FeVAs2 (Pmn21)

This crystal was modelled from CoVAs2 (Pmn21; itself made from CoAs by substitution) by replacing Co by Fe.

How was it computed?
The geometry is from PBEsol (VASP, 500 eV cutoff) under symmetry constraints. Single-point runs followed with all-electron LDA (VWN) (FLEUR). Values from the machine-learned potential MACE-MPA-0 follow a separate relaxation.

Computing times, on virtual CPUs of a shared server
Method | k-points | One run
PBEsol (VASP) | 11×7×6 | not given
LDA (VWN) (FLEUR) | 11×7×6 | 39 min on 8 CPUs
MACE-MPA-0 | n/a | under 1 s on 1 CPU
One run is the wall time to compute the 8-atom cell from scratch, at fixed geometry with those k-points, plus any analysis of its bands, orbitals and charges, which differs between methods.

The density of states is a broadened average over interpolated bands, and can be 20% or more from the value at the Fermi level itself. The spins were started parallel, and another order may lie lower.

Where are the atoms?
The crystal is orthorhombic (Pmn21). Its primitive cell in POSCAR format:
FeVAs2
1.0
3.2995 0 0
0 5.606 0
0 0 6.1374
V Fe As
2 2 4
Direct
0 0.7593 0.8075
0.5 0.2407 0.3075
0 0.2522 0.6887
0.5 0.7478 0.1887
0 0.9371 0.4271
0.5 0.0629 0.9271
0.5 0.5472 0.5768
0 0.4528 0.0768

What is known of its stability?
At 0 K, MACE-MPA-0 finds no imaginary vibration in a supercell of 16 atoms.

What does the calculation predict?
Property | Method and value
Formation energy (eV/atom) | PBEsol gives −0.376, MACE-MPA-0 gives −0.322
Spin moment per atom (μB) | PBEsol gives 0.60, LDA (VWN) gives 0.50
Volume per atom (Å³) | PBEsol gives 14.19, MACE-MPA-0 gives 14.54
Bulk modulus (GPa) | MACE-MPA-0 gives 117
Density of states at E_F (states/eV per atom) | PBEsol gives 0.80, LDA (VWN) gives 0.97

It has no band gap in PBEsol, and the states at the Fermi level are mainly V d and Fe d.